NaV3S2O14 (R32)

The starting structure is Materials Project mp-1180153.

VASP relaxed the atoms and the lattice in PBE+U, with PBE PAW potentials (O, Na_pv, S, V_pv), a 520 eV cutoff, Gaussian smearing of 0.05 eV, U = 3.25 eV on V d and 4×4×4 k-points along the computed cell's own vectors. r2SCAN was run once at that geometry, with no U, from the same starting spins. The spins are collinear and spin–orbit coupling is left out, so no moment has an orbital part. An atom's moment is the part within a sphere round it, so the atoms' moments needn't add up to the cell's.

Computing times, on virtual CPUs of a shared Intel Xeon server
Method | k-points | Work | Runs | Total CPU time
PBE+U (VASP) | 4×4×4 | 1 cell of 20 atoms, relaxed | 5 | 74 min
r2SCAN (VASP) | 4×4×4 | 1 cell of 20 atoms, fixed geometry | 1 | 42 min
A total includes any relaxation, mostly from another method's geometry, and further runs for band edges, spin states, other properties or references, whose cells and meshes can differ.

A machine-learned potential finds that the relaxed structure, once disturbed, distorts and gains about 11 meV per atom or more. The PBE+U formation energy is against the pure elements, each relaxed by the same method but with no U on V. It includes the fitted corrections of Wang et al. (2021) that the Materials Project uses: −0.687 eV for each O and −1.700 eV for each V. In a test on known compounds, such values lay typically 0.05 eV per atom from measured enthalpies, and over 0.18 in one case of ten. It doesn't show whether the crystal is stable against other compounds.

The crystal is trigonal (R32). Its 20-atom cell in JSON:
{"lattice_angstrom": [[3.5109, 2.027, 6.2686], [-3.5109, 2.027, 6.2686], [0.0, -4.054, 6.2686]], "species": ["O", "O", "O", "O", "O", "O", "O", "O", "O", "O", "O", "O", "O", "O", "Na", "S", "S", "V", "V", "V"], "fractional": [[0.3725, 0.3725, 0.3725], [0.6275, 0.6275, 0.6275], [0.1425, 0.1593, 0.5008], [0.1593, 0.5008, 0.1425], [0.5008, 0.1425, 0.1593], [0.8407, 0.8575, 0.4992], [0.8575, 0.4992, 0.8407], [0.4992, 0.8407, 0.8575], [0.8953, 0.2746, 0.2666], [0.2746, 0.2666, 0.8953], [0.2666, 0.8953, 0.2746], [0.1047, 0.7334, 0.7254], [0.7334, 0.7254, 0.1047], [0.7254, 0.1047, 0.7334], [0.0, 0.0, 0.0], [0.2968, 0.2968, 0.2968], [0.7032, 0.7032, 0.7032], [0.9561, 0.0439, 0.5], [0.0439, 0.5, 0.9561], [0.5, 0.9561, 0.0439]]}

Spin moments in μB, in the same order of atoms:
PBE+U: 0.00 0.00 0.00 0.00 0.00 0.00 0.00 0.00 0.00 0.00 0.00 0.00 0.00 0.00 0.00 0.00 0.00 0.00 0.00 0.00
r2SCAN: 0.00 0.00 0.00 0.00 0.00 0.00 0.00 0.00 0.00 0.00 0.00 0.00 0.00 0.00 0.00 0.00 0.00 0.00 0.00 0.00

Property | Method and value
Net spin moment of the 20-atom cell | PBE+U gives 0.00 μB, r2SCAN gives 0.00 μB
Formation energy | PBE+U gives −2.084 eV/atom
Volume | PBE+U gives 13.38 Å³ per atom

In PBE+U the state given has no atom with a moment of 0.1 μB or more, and a gap at the computed k-points. Its spins started with sizes of 3 μB on V. The crystal was first relaxed from a start with parallel spins, and one other pattern of signs was then tried at that geometry. That ended with much the same moments as the first. An order that wasn't tried may lie lower. The relaxation kept the symmetry of the atoms and their starting spins. Any distortions of under 0.02 Å were then averaged out.